Relaxed structures: Sr2MgRh4Ge3

One point defect at a time was put into Sr2MgRh4Ge3: Ge vacancy (5-fold site); Ge-on-Rh antisite (site 2 of 3). The perfect cell has 30 atoms. Its lattice was held, and the atoms relaxed.

Sr2MgRh4Ge3 (P-4m2), relaxed in r2SCAN:
{"group": "P-4m2", "cell": {"a": 4.244, "c": 10.511}, "sites": [["Ge", "1b", 0.5, 0.5, 0], ["Ge", "2g", 0, 0.5, 0.3786], ["Mg", "1a", 0, 0, 0], ["Rh", "1c", 0.5, 0.5, 0.5], ["Rh", "1d", 0, 0, 0.5], ["Rh", "2g", 0, 0.5, 0.1382], ["Sr", "2g", 0, 0.5, 0.7463]]}

Sr2MgRh4Ge3 (P-4m2), relaxed in PBEsol:
{"group": "P-4m2", "cell": {"a": 4.215, "c": 10.455}, "sites": [["Ge", "1b", 0.5, 0.5, 0], ["Ge", "2g", 0, 0.5, 0.3775], ["Mg", "1a", 0, 0, 0], ["Rh", "1c", 0.5, 0.5, 0.5], ["Rh", "1d", 0, 0, 0.5], ["Rh", "2g", 0, 0.5, 0.1386], ["Sr", "2g", 0, 0.5, 0.746]]}

A neutral Ge vacancy (5-fold site) in Sr2MgRh4Ge3 (P-4m2), 30-atom cell, relaxed in r2SCAN:
29
Lattice="4.2442 4.2442 0 4.2442 -8.4884 0 0 0 -10.5114" pbc="T T T"
Mg 4.238 -4.168 -10.493
Ge 6.332 -2.111 -10.489
Ge 2.156 2.111 -10.489
Mg 4.25 4.168 -10.493
Rh 6.366 -4.244 -9.053
Rh 2.103 -4.205 -9.046
Rh 2.141 -0.039 -9.046
Sr 4.244 -6.366 -7.877
Sr 4.263 -2.129 -7.754
Sr 4.225 2.129 -7.754
Ge 2.144 -4.255 -6.495
Ge 6.366 -4.244 -6.506
Ge 2.1 0.011 -6.495
Rh 4.234 -8.445 -5.279
Rh 6.316 -6.361 -5.286
Rh 4.255 -4.288 -5.279
Rh 6.416 -2.127 -5.286
Rh 2.122 -2.122 -5.232
Rh 4.244 0 -5.239
Ge 4.288 -2.159 -4.049
Ge 4.2 2.159 -4.049
Sr 2.206 -4.32 -2.752
Sr 2.038 0.075 -2.752
Sr 6.366 -4.244 -2.734
Rh 4.233 -2.104 -1.511
Rh 4.255 2.104 -1.511
Rh 4.244 -6.366 -1.212
Ge 2.122 -2.122 -0.024
Mg 4.244 0 -0.026

A neutral Ge vacancy (5-fold site) in Sr2MgRh4Ge3 (P-4m2), 30-atom cell, relaxed in PBEsol:
29
Lattice="4.2149 4.2149 0 4.215 -8.4299 0 0 0 -10.4551" pbc="T T T"
Mg 4.214 -4.166 -10.444
Ge 6.311 -2.098 -10.441
Ge 2.119 2.098 -10.441
Mg 4.215 4.166 -10.444
Rh 2.094 -4.178 -8.993
Rh 6.322 -4.215 -8.989
Rh 2.121 -0.037 -8.993
Sr 4.215 -6.322 -7.82
Sr 4.241 -2.122 -7.715
Sr 4.189 2.122 -7.715
Ge 2.129 -4.226 -6.474
Ge 6.322 -4.215 -6.465
Ge 2.086 0.011 -6.474
Rh 4.209 -8.363 -5.227
Rh 6.248 -6.321 -5.234
Rh 4.221 -4.282 -5.227
Rh 2.107 -2.107 -5.207
Rh 6.397 -2.109 -5.234
Rh 4.215 0 -5.214
Ge 4.261 -2.147 -4.018
Ge 4.169 2.147 -4.018
Sr 2.177 -4.274 -2.733
Sr 6.322 -4.215 -2.723
Sr 2.038 0.059 -2.733
Rh 4.217 -2.097 -1.503
Rh 4.213 2.097 -1.503
Rh 4.215 -6.322 -1.3
Ge 2.107 -2.107 -0.029
Mg 4.215 0 -0.023

A neutral Ge-on-Rh antisite (site 2 of 3) in Sr2MgRh4Ge3 (P-4m2), 30-atom cell, relaxed in r2SCAN:
{"group": "C222", "cell": {"a": 6.002, "b": 18.007, "c": 10.511}, "sites": [["Ge", "2b", 0, 0.5, 0], ["Ge", "2d", 0, 0, 0.5], ["Ge", "4g", 0, 0.1668, 0], ["Ge", "4k", 0.25, 0.25, 0.3778], ["Ge", "8l", 0.2444, 0.4139, 0.6263], ["Mg", "2a", 0, 0, 0], ["Mg", "4g", 0, 0.3324, 0], ["Rh", "2c", 0, 0.5, 0.5], ["Rh", "4h", 0, 0.1699, 0.5], ["Rh", "4h", 0, 0.3343, 0.5], ["Rh", "4k", 0.25, 0.25, 0.138], ["Rh", "8l", 0.249, 0.416, 0.865], ["Sr", "4k", 0.25, 0.25, 0.7471], ["Sr", "8l", 0.2472, 0.0828, 0.254]]}

A neutral Ge-on-Rh antisite (site 2 of 3) in Sr2MgRh4Ge3 (P-4m2), 30-atom cell, relaxed in PBEsol:
{"group": "C222", "cell": {"a": 5.961, "b": 17.883, "c": 10.455}, "sites": [["Ge", "2b", 0, 0.5, 0], ["Ge", "2d", 0, 0, 0.5], ["Ge", "4g", 0, 0.1669, 0], ["Ge", "4k", 0.25, 0.25, 0.3765], ["Ge", "8l", 0.2439, 0.4137, 0.6277], ["Mg", "2a", 0, 0, 0], ["Mg", "4g", 0, 0.3324, 0], ["Rh", "2c", 0, 0.5, 0.5], ["Rh", "4h", 0, 0.1696, 0.5], ["Rh", "4h", 0, 0.3342, 0.5], ["Rh", "4k", 0.25, 0.25, 0.1384], ["Rh", "8l", 0.249, 0.416, 0.8646], ["Sr", "4k", 0.25, 0.25, 0.7471], ["Sr", "8l", 0.2471, 0.0828, 0.254]]}
